Relaxed structures: ZrSiC2

In ZrSiC2, one Si atom in 9 (site 3 of 3) was replaced by Ga or Bi. All runs used one cell of 36 atoms, in which the atoms and the lattice relaxed.

Ga substituting for Si (site 3 of 3) in ZrSiC2 (P3m1), 1 in 9, relaxed in PBE (VASP):
{"group": "P31m", "cell": {"a": 5.794, "c": 16.827}, "sites": [["C", "1a", 0, 0, 0.1324], ["C", "1a", 0, 0, 0.6213], ["C", "2b", "1/3", "2/3", 0.1332], ["C", "2b", "1/3", "2/3", 0.6148], ["C", "3c", 0, 0.3354, 0.7632], ["C", "3c", 0, 0.3558, 0.4653], ["C", "3c", 0, 0.6663, 0.9498], ["C", "3c", 0, 0.6699, 0.3191], ["Ga", "1a", 0, 0, 0.4988], ["Si", "2b", "1/3", "2/3", 0.4999], ["Si", "3c", 0, 0.3329, 0.6506], ["Si", "3c", 0, 0.3337, 0.3522], ["Zr", "1a", 0, 0, 0.0013], ["Zr", "2b", "1/3", "2/3", 0.0017], ["Zr", "3c", 0, 0.6671, 0.1844], ["Zr", "3c", 0, 0.6675, 0.8181]]}

Bi substituting for Si (site 3 of 3) in ZrSiC2 (P3m1), 1 in 9, relaxed in PBE (VASP):
{"group": "P31m", "cell": {"a": 5.845, "c": 16.88}, "sites": [["Bi", "1a", 0, 0, 0.4947], ["C", "1a", 0, 0, 0.1306], ["C", "1a", 0, 0, 0.6281], ["C", "2b", "1/3", "2/3", 0.1332], ["C", "2b", "1/3", "2/3", 0.6158], ["C", "3c", 0, 0.337, 0.7663], ["C", "3c", 0, 0.389, 0.4608], ["C", "3c", 0, 0.6652, 0.9508], ["C", "3c", 0, 0.673, 0.3175], ["Si", "2b", "1/3", "2/3", 0.5012], ["Si", "3c", 0, 0.3371, 0.6556], ["Si", "3c", 0, 0.3412, 0.3475], ["Zr", "1a", 0, 0, 0.0008], ["Zr", "2b", "1/3", "2/3", 0.002], ["Zr", "3c", 0, 0.6687, 0.1819], ["Zr", "3c", 0, 0.6688, 0.8205]]}
